Relaxed structures: ZrH

Shear strain was applied to ZrH between [001] and [100]. The strain is the decrease of the right angle between them, in hundredths of a radian. Only the atoms relaxed in the strained cells.

ZrH (P42/mmc), relaxed in PBEsol (our DFT code):
{"group": "P4_2/mmc", "cell": {"a": 3.196, "c": 4.976}, "sites": [["H", "2f", 0.5, 0.5, 0.25], ["Zr", "2d", 0, 0.5, 0.5]]}

ZrH (P42/mmc), relaxed in revPBE (GPAW):
{"group": "P4_2/mmc", "cell": {"a": 3.252, "c": 5.007}, "sites": [["H", "2f", 0.5, 0.5, 0.25], ["Zr", "2d", 0, 0.5, 0.5]]}

ZrH (P42/mmc), +0.75% shear strain between [001] and [100], relaxed in PBEsol (our DFT code):
{"group": "P2/m", "cell": {"a": 3.196, "b": 3.196, "c": 4.976, "beta": 90.43}, "sites": [["H", "2n", 0.4976, 0.5, 0.25], ["Zr", "1d", 0.5, 0, 0], ["Zr", "1f", 0, 0.5, 0.5]]}

ZrH (P42/mmc), +0.75% shear strain between [001] and [100], relaxed in revPBE (GPAW):
{"group": "P2/m", "cell": {"a": 3.252, "b": 3.252, "c": 5.007, "beta": 90.43}, "sites": [["H", "2n", 0.4978, 0.5, 0.25], ["Zr", "1d", 0.5, 0, 0], ["Zr", "1f", 0, 0.5, 0.5]]}

ZrH (P42/mmc), +0.75% shear strain between [001] and [100], relaxed in r2SCAN (our DFT code):
{"group": "P2/m", "cell": {"a": 3.253, "b": 3.253, "c": 4.961, "beta": 90.43}, "sites": [["H", "2n", 0.4979, 0.5, 0.25], ["Zr", "1d", 0.5, 0, 0], ["Zr", "1f", 0, 0.5, 0.5]]}

ZrH (P42/mmc), +0.75% shear strain between [001] and [100], relaxed in PBE (SIESTA):
{"group": "P2/m", "cell": {"a": 3.236, "b": 3.236, "c": 5.011, "beta": 90.43}, "sites": [["H", "2n", 0.4977, 0.5, 0.25], ["Zr", "1d", 0.5, 0, 0], ["Zr", "1f", 0, 0.5, 0.5]]}

ZrH (P42/mmc), +1.5% shear strain between [001] and [100], relaxed in PBEsol (our DFT code):
{"group": "P2/m", "cell": {"a": 3.197, "b": 3.196, "c": 4.977, "beta": 90.86}, "sites": [["H", "2n", 0.4953, 0.5, 0.25], ["Zr", "1d", 0.5, 0, 0], ["Zr", "1f", 0, 0.5, 0.5]]}

ZrH (P42/mmc), +1.5% shear strain between [001] and [100], relaxed in revPBE (GPAW):
{"group": "P2/m", "cell": {"a": 3.252, "b": 3.252, "c": 5.007, "beta": 90.86}, "sites": [["H", "2n", 0.4956, 0.5, 0.25], ["Zr", "1d", 0.5, 0, 0], ["Zr", "1f", 0, 0.5, 0.5]]}

ZrH (P42/mmc), +1.5% shear strain between [001] and [100], relaxed in r2SCAN (our DFT code):
{"group": "P2/m", "cell": {"a": 3.253, "b": 3.253, "c": 4.961, "beta": 90.86}, "sites": [["H", "2n", 0.4959, 0.5, 0.25], ["Zr", "1d", 0.5, 0, 0], ["Zr", "1f", 0, 0.5, 0.5]]}

ZrH (P42/mmc), +1.5% shear strain between [001] and [100], relaxed in PBE (SIESTA):
{"group": "P2/m", "cell": {"a": 3.237, "b": 3.236, "c": 5.011, "beta": 90.86}, "sites": [["H", "2n", 0.4955, 0.5, 0.25], ["Zr", "1d", 0.5, 0, 0], ["Zr", "1f", 0, 0.5, 0.5]]}

ZrH (P42/mmc), +2.25% shear strain between [001] and [100], relaxed in PBEsol (our DFT code):
{"group": "P2/m", "cell": {"a": 3.197, "b": 3.196, "c": 4.977, "beta": 91.29}, "sites": [["H", "2n", 0.4929, 0.5, 0.2499], ["Zr", "1d", 0.5, 0, 0], ["Zr", "1f", 0, 0.5, 0.5]]}

ZrH (P42/mmc), +2.25% shear strain between [001] and [100], relaxed in revPBE (GPAW):
{"group": "P2/m", "cell": {"a": 3.253, "b": 3.252, "c": 5.007, "beta": 91.29}, "sites": [["H", "2n", 0.4934, 0.5, 0.2499], ["Zr", "1d", 0.5, 0, 0], ["Zr", "1f", 0, 0.5, 0.5]]}

ZrH (P42/mmc), +2.25% shear strain between [001] and [100], relaxed in r2SCAN (our DFT code):
{"group": "P2/m", "cell": {"a": 3.253, "b": 3.253, "c": 4.961, "beta": 91.29}, "sites": [["H", "2n", 0.4938, 0.5, 0.2499], ["Zr", "1d", 0.5, 0, 0], ["Zr", "1f", 0, 0.5, 0.5]]}

ZrH (P42/mmc), +2.25% shear strain between [001] and [100], relaxed in PBE (SIESTA):
{"group": "P2/m", "cell": {"a": 3.237, "b": 3.236, "c": 5.012, "beta": 91.29}, "sites": [["H", "2n", 0.4932, 0.5, 0.2499], ["Zr", "1d", 0.5, 0, 0], ["Zr", "1f", 0, 0.5, 0.5]]}
